Relaxed structures: Ge3Si13

In Ge3Si13, one Ge atom in 6 (site 1 of 2) was replaced by C or Al. All runs used one cell of 32 atoms, in which the atoms and the lattice relaxed.

Ge3Si13 (P1), relaxed in r2SCAN:
32
Lattice="6.1274 -2.74 -0.0001 1.225 2.7395 9.8034 -6.1282 -8.2215 0.0012" pbc="T T T"
Si -0.001 -9.59 0.001
Si 0 -4.109 0.001
Si -1.84 -5.457 0.592
Si 4.288 -2.716 0.592
Si 2.448 -6.849 1.218
Si 2.448 -1.368 1.217
Si 0.631 -8.238 1.823
Si 0.632 -2.758 1.823
Ge -1.223 -6.851 2.443
Ge -1.222 -1.371 2.442
Si -3.09 -8.223 3.048
Si 3.038 -5.482 3.047
Si -4.906 -6.853 3.669
Si 1.222 -4.113 3.669
Si -0.587 -5.487 4.303
Si 5.541 -2.746 4.302
Ge -2.452 -4.113 4.903
Ge 3.676 -1.372 4.902
Si -4.317 -5.487 5.501
Si 1.811 -2.746 5.501
Si 0.002 -6.853 6.137
Si 0.002 -1.372 6.136
Si -1.814 -2.743 6.757
Si 4.314 -0.002 6.756
Ge 2.447 -4.111 7.363
Ge 2.447 1.37 7.362
Si 0.593 -5.498 7.981
Si 0.593 -0.018 7.981
Si -1.224 -4.11 8.588
Si 4.904 -1.369 8.587
Si -3.063 -5.458 9.212
Si 3.064 -2.717 9.212

Ge3Si13 (P1), relaxed in PBEsol:
32
Lattice="6.1173 -2.7353 -0.0005 1.2225 2.7352 9.7879 -6.1185 -8.2086 0.0016" pbc="T T T"
Si -0.001 -9.574 0.001
Si 0 -4.102 0.001
Si -1.837 -5.446 0.59
Si 4.281 -2.71 0.589
Si 2.443 -6.838 1.215
Si 2.443 -1.366 1.215
Si 0.631 -8.226 1.819
Si 0.632 -2.754 1.819
Ge -1.221 -6.84 2.438
Ge -1.22 -1.369 2.437
Si -3.087 -8.21 3.042
Si 3.031 -5.474 3.041
Si -4.899 -6.842 3.663
Si 1.219 -4.106 3.662
Si -0.585 -5.479 4.297
Si 5.533 -2.742 4.296
Ge -2.448 -4.107 4.895
Ge 3.67 -1.37 4.894
Si -4.312 -5.479 5.492
Si 1.806 -2.742 5.491
Si 0.002 -6.842 6.128
Si 0.002 -1.37 6.128
Si -1.81 -2.739 6.748
Si 4.308 -0.002 6.746
Ge 2.442 -4.104 7.352
Ge 2.443 1.368 7.351
Si 0.59 -5.49 7.969
Si 0.59 -0.018 7.969
Si -1.222 -4.103 8.575
Si 4.896 -1.366 8.574
Si -3.059 -5.448 9.199
Si 3.059 -2.711 9.198

Ge3Si13 (P1), relaxed in r2SCAN+SOC:
32
Lattice="6.1273 -2.7399 -0.0001 1.225 2.7394 9.8032 -6.128 -8.2214 0.0012" pbc="T T T"
Si -0.001 -9.589 0.001
Si 0 -4.109 0.001
Si -1.84 -5.457 0.592
Si 4.288 -2.716 0.592
Si 2.448 -6.849 1.218
Si 2.448 -1.368 1.217
Si 0.631 -8.238 1.823
Si 0.632 -2.758 1.823
Ge -1.223 -6.851 2.443
Ge -1.222 -1.371 2.442
Si -3.09 -8.223 3.048
Si 3.038 -5.482 3.047
Si -4.906 -6.853 3.669
Si 1.222 -4.112 3.669
Si -0.587 -5.487 4.303
Si 5.541 -2.746 4.302
Ge -2.452 -4.113 4.903
Ge 3.676 -1.372 4.902
Si -4.316 -5.487 5.501
Si 1.811 -2.746 5.501
Si 0.002 -6.853 6.137
Si 0.002 -1.372 6.136
Si -1.814 -2.743 6.757
Si 4.314 -0.002 6.756
Ge 2.447 -4.111 7.362
Ge 2.447 1.37 7.362
Si 0.593 -5.498 7.981
Si 0.593 -0.018 7.98
Si -1.224 -4.109 8.587
Si 4.904 -1.369 8.587
Si -3.063 -5.458 9.212
Si 3.064 -2.717 9.211

C substituting for Ge (site 1 of 2) in Ge3Si13 (P1), 1 in 6, relaxed in r2SCAN:
32
Lattice="6.0357 -2.6991 0.0006 1.2081 2.6989 9.6643 -6.0397 -8.106 0.0026" pbc="T T T"
Si -0.046 -9.355 0.014
Si -0.005 -4.138 0.116
Si 4.227 -2.663 0.568
Si -1.759 -5.579 0.892
Si 2.481 -1.257 1.225
Si 2.374 -6.829 1.29
Si 0.678 -2.673 1.817
Si 0.325 -7.902 1.88
C -1.222 -6.743 2.409
Ge -1.196 -1.344 2.408
Si -2.8 -7.848 2.891
Si 2.997 -5.409 3.03
Si -4.81 -6.67 3.54
Si 1.141 -4.121 3.583
Si -0.686 -5.616 3.96
Si 5.515 -2.677 4.22
Ge 3.643 -1.27 4.73
Ge -2.388 -4.14 4.819
Si 1.793 -2.705 5.349
Si -4.278 -5.435 5.443
Si -0.06 -6.776 5.946
Si 0.025 -1.349 6.041
Si -1.734 -2.743 6.672
Si 4.224 -0.026 6.67
Ge 2.437 -4.056 7.207
Ge 2.379 1.336 7.316
Si 0.56 -5.412 7.776
Si 0.574 -0.096 7.938
Si 4.823 -1.382 8.479
Si -1.162 -4.04 8.555
Si -3.033 -5.323 9.115
Si 3.043 -2.755 9.115

C substituting for Ge (site 1 of 2) in Ge3Si13 (P1), 1 in 6, relaxed in PBEsol:
32
Lattice="6.0233 -2.693 0.0006 1.2057 2.6931 9.6456 -6.0283 -8.0903 0.003" pbc="T T T"
Si -0.047 -9.327 0.012
Si -0.005 -4.136 0.127
Si 4.22 -2.655 0.562
Si -1.756 -5.571 0.902
Si 2.482 -1.248 1.223
Si 2.366 -6.826 1.293
Si 0.683 -2.664 1.813
Si 0.311 -7.879 1.876
C -1.22 -6.729 2.404
Ge -1.194 -1.341 2.403
Si -2.79 -7.821 2.88
Si 2.989 -5.4 3.028
Si -4.798 -6.652 3.521
Si 1.131 -4.118 3.575
Si -0.689 -5.612 3.944
Si 5.51 -2.667 4.21
Ge 3.634 -1.261 4.712
Ge -2.382 -4.139 4.815
Si 1.789 -2.698 5.331
Si -4.275 -5.431 5.434
Si -0.068 -6.764 5.928
Si 0.028 -1.343 6.029
Si -1.724 -2.739 6.661
Si 4.212 -0.029 6.66
Ge 2.435 -4.046 7.188
Ge 2.37 1.332 7.311
Si 0.557 -5.401 7.752
Si 0.571 -0.106 7.933
Si -1.153 -4.027 8.545
Si 4.811 -1.384 8.465
Si -3.027 -5.304 9.1
Si 3.037 -2.757 9.103

C substituting for Ge (site 1 of 2) in Ge3Si13 (P1), 1 in 6, relaxed in r2SCAN+SOC:
32
Lattice="6.0354 -2.699 0.0006 1.208 2.6987 9.664 -6.0394 -8.1058 0.0027" pbc="T T T"
Si -0.046 -9.355 0.014
Si -0.005 -4.137 0.116
Si 4.226 -2.663 0.568
Si -1.759 -5.579 0.892
Si 2.481 -1.257 1.225
Si 2.373 -6.829 1.289
Si 0.678 -2.673 1.816
Si 0.325 -7.902 1.88
C -1.222 -6.743 2.409
Ge -1.196 -1.344 2.408
Si -2.8 -7.848 2.892
Si 2.997 -5.408 3.03
Si -4.81 -6.67 3.54
Si 1.141 -4.121 3.583
Si -0.686 -5.616 3.96
Si 5.515 -2.677 4.22
Ge 3.643 -1.27 4.73
Ge -2.388 -4.14 4.819
Si 1.793 -2.705 5.35
Si -4.277 -5.435 5.443
Si -0.06 -6.776 5.946
Si 0.024 -1.349 6.041
Si -1.735 -2.742 6.672
Si 4.224 -0.026 6.67
Ge 2.437 -4.056 7.207
Ge 2.379 1.336 7.316
Si 0.56 -5.412 7.777
Si 0.574 -0.096 7.938
Si 4.823 -1.382 8.479
Si -1.162 -4.04 8.555
Si -3.033 -5.323 9.115
Si 3.043 -2.755 9.115

Al substituting for Ge (site 1 of 2) in Ge3Si13 (P1), 1 in 6, relaxed in r2SCAN:
32
Lattice="6.1406 -2.7473 0.0037 1.2287 2.7355 9.81 -6.1392 -8.2388 0.0085" pbc="T T T"
Si 0.011 -9.622 0.025
Si -1.842 -5.45 0.57
Si 4.294 -2.721 0.602
Si 2.457 -6.87 1.204
Si 2.437 -1.384 1.229
Si 0.67 -8.278 1.838
Si 0.622 -2.78 1.822
Al -1.225 -6.869 2.446
Ge -1.227 -1.379 2.444
Si 3.041 -5.501 3.047
Si -3.105 -8.275 3.074
Si -4.908 -6.89 3.677
Si 1.229 -4.12 3.684
Si -0.571 -5.488 4.339
Si 5.548 -2.756 4.314
Ge -2.448 -4.119 4.902
Ge 3.676 -1.392 4.92
Si -4.318 -5.496 5.502
Si 1.819 -2.763 5.527
Si -0.001 -1.385 6.142
Si 0.017 -6.859 6.159
Si -1.828 -2.752 6.765
Si 4.334 -0.001 6.759
Ge -3.677 -6.867 7.358
Ge 2.445 -4.134 7.389
Si 0.596 -5.524 8.023
Si 0.602 -0.005 7.973
Si -1.233 -4.123 8.591
Si 4.914 -1.377 8.593
Si -3.066 -5.487 9.226
Si 3.064 -2.717 9.226
Si 1.214 -1.372 9.788

Al substituting for Ge (site 1 of 2) in Ge3Si13 (P1), 1 in 6, relaxed in PBEsol:
32
Lattice="6.1344 -2.7441 0.0052 1.229 2.7302 9.7891 -6.1285 -8.219 0.0058" pbc="T T T"
Si 0.018 -9.602 0.027
Si -1.841 -5.436 0.566
Si 4.29 -2.714 0.601
Si 2.457 -6.857 1.198
Si 2.434 -1.383 1.226
Si 0.672 -8.259 1.836
Si 0.623 -2.776 1.816
Al -1.218 -6.855 2.436
Ge -1.223 -1.375 2.438
Si 3.037 -5.491 3.037
Si -3.099 -8.256 3.065
Si -4.897 -6.875 3.666
Si 1.23 -4.112 3.675
Si -0.567 -5.478 4.328
Si 5.545 -2.753 4.308
Ge -2.442 -4.108 4.888
Ge 3.677 -1.391 4.911
Si -4.312 -5.482 5.485
Si 1.818 -2.758 5.514
Si 0.024 -6.843 6.147
Si 0.003 -1.383 6.13
Si 4.334 -0.002 6.747
Si -1.823 -2.745 6.75
Ge -3.666 -6.85 7.34
Ge 2.446 -4.125 7.375
Si 0.598 -5.513 8.01
Si 0.602 -0.004 7.956
Si -1.227 -4.115 8.572
Si 4.913 -1.375 8.577
Si -3.058 -5.473 9.205
Si 3.063 -2.707 9.208
Si 1.215 -1.368 9.765

Al substituting for Ge (site 1 of 2) in Ge3Si13 (P1), 1 in 6, relaxed in r2SCAN+SOC:
32
Lattice="6.1276 -2.7427 0.0001 1.2217 2.7339 9.8159 -6.1379 -8.2512 0.0175" pbc="T T T"
Si -0.005 -9.628 0.029
Si -1.837 -5.459 0.573
Si 4.283 -2.72 0.6
Si 2.444 -6.872 1.209
Si 2.425 -1.383 1.228
Si 0.666 -8.288 1.841
Si 0.618 -2.783 1.824
Ge -1.23 -1.382 2.447
Al -1.238 -6.872 2.455
Si -3.105 -8.288 3.082
Si 3.032 -5.503 3.052
Si -4.915 -6.9 3.69
Si 1.219 -4.123 3.689
Si -0.573 -5.495 4.347
Si 5.533 -2.755 4.314
Ge -2.453 -4.127 4.909
Ge 3.658 -1.392 4.923
Si -4.317 -5.506 5.512
Si 1.809 -2.768 5.533
Si -0.01 -1.388 6.147
Si 0.004 -6.868 6.167
Si -1.832 -2.76 6.774
Si 4.323 0 6.761
Ge -3.686 -6.877 7.37
Ge 2.428 -4.139 7.396
Si 0.583 -5.532 8.032
Si 0.598 -0.007 7.977
Si -1.246 -4.131 8.601
Si 4.897 -1.377 8.595
Si -3.074 -5.499 9.24
Si 3.052 -2.722 9.233
Si 1.201 -1.373 9.793
